Relaxed structures: MoO2

Films of MoO2 with (110) faces were cut to different thicknesses. Each has the bulk's composition, and bare surfaces. The in-plane lattice was held at the bulk's, and all atoms relaxed.

The (110) surface of MoO2 (P42/mnm), 6.5 Å film, spin-polarized, relaxed in r2SCAN:
12
Lattice="3.1888 0 0 0 6.5539 0 0 0 18.8138" pbc="T T F"
O 0 0 6.45
Mo 1.594 0 7.522
O 1.594 2.019 7.7
O 1.594 4.535 7.7
Mo 0 3.277 7.973
O 0 0 8.963
O 0 3.277 9.85
Mo 0 0 10.841
O 1.594 1.258 11.113
O 1.594 5.296 11.113
Mo 1.594 3.277 11.292
O 0 3.277 12.364

The (110) surface of MoO2 (P42/mnm), 6.5 Å film, spin-polarized, relaxed in PBEsol (doubtful):
12
Lattice="3.1591 0 0 0 6.5313 0 0 0 18.8138" pbc="T T F"
O 0 0 6.397
Mo 1.58 0 7.388
O 1.58 2.012 7.655
O 1.58 4.519 7.655
Mo 0 3.266 8.088
O 0 0 8.892
O 0 3.266 9.921
Mo 0 0 10.726
O 1.58 1.254 11.159
O 1.58 5.277 11.159
Mo 1.58 3.266 11.426
O 0 3.266 12.417

The (110) surface of MoO2 (P42/mnm), 9.8 Å film, spin-polarized, relaxed in r2SCAN:
18
Lattice="3.1888 0 0 0 6.5539 0 0 0 22.0794" pbc="T T F"
O 0 0 6.587
Mo 1.594 0 7.639
O 1.594 2.009 7.669
O 1.594 4.545 7.669
Mo 0 3.277 7.847
O 0 0 9.05
O 0 3.277 9.769
Mo 0 0 11.04
O 1.594 1.278 11.04
Mo 1.594 3.277 11.04
O 1.594 5.276 11.04
O 0 3.277 12.31
O 0 0 13.029
Mo 0 3.277 14.232
Mo 1.594 0 14.441
O 1.594 2.009 14.41
O 1.594 4.545 14.41
O 0 0 15.492

The (110) surface of MoO2 (P42/mnm), 9.8 Å film, spin-polarized, relaxed in PBEsol (doubtful):
18
Lattice="3.1591 0 0 0 6.5313 0 0 0 22.0794" pbc="T T F"
O 0 0 6.59
Mo 1.58 0 7.6
O 1.58 2.034 7.567
O 1.58 4.497 7.567
Mo 0 3.266 7.869
O 0 0 9.048
O 0 3.266 9.707
Mo 0 0 11.04
O 1.58 1.287 11.04
Mo 1.58 3.266 11.04
O 1.58 5.244 11.04
O 0 3.266 12.373
O 0 0 13.031
Mo 0 3.266 14.211
Mo 1.58 0 14.48
O 1.58 2.034 14.513
O 1.58 4.497 14.513
O 0 0 15.489

The (110) surface of MoO2 (P42/mnm), 13.1 Å film, spin-polarized, relaxed in r2SCAN:
24
Lattice="3.1888 0 0 0 6.5539 0 0 0 25.3451" pbc="T T F"
O 0 0 6.51
Mo 1.594 0 7.565
O 1.594 2.012 7.669
O 1.594 4.541 7.669
Mo 0 3.277 7.902
O 0 0 8.979
O 0 3.277 9.81
Mo 0 0 10.935
O 1.594 1.276 11.002
O 1.594 5.278 11.002
Mo 1.594 3.277 11.128
O 0 3.277 12.374
O 0 0 12.971
Mo 1.594 0 14.217
O 1.594 2.001 14.343
O 1.594 4.553 14.343
Mo 0 3.277 14.41
O 0 0 15.535
O 0 3.277 16.366
Mo 0 0 17.443
O 1.594 1.264 17.676
O 1.594 5.289 17.676
Mo 1.594 3.277 17.78
O 0 3.277 18.835

The (110) surface of MoO2 (P42/mnm), 13.1 Å film, spin-polarized, relaxed in PBEsol (doubtful):
24
Lattice="3.1591 0 0 0 6.5313 0 0 0 25.3451" pbc="T T F"
O 0 0 6.497
Mo 1.58 0 7.504
O 1.58 2.039 7.609
O 1.58 4.492 7.609
Mo 0 3.266 7.986
O 0 0 8.952
O 0 3.266 9.833
Mo 0 0 10.886
O 1.58 1.278 11.002
O 1.58 5.253 11.002
Mo 1.58 3.266 11.192
O 0 3.266 12.412
O 0 0 12.933
Mo 1.58 0 14.153
O 1.58 1.987 14.343
O 1.58 4.544 14.343
Mo 0 3.266 14.459
O 0 0 15.512
O 0 3.266 16.393
Mo 0 0 17.359
O 1.58 1.227 17.736
O 1.58 5.305 17.736
Mo 1.58 3.266 17.841
O 0 3.266 18.848
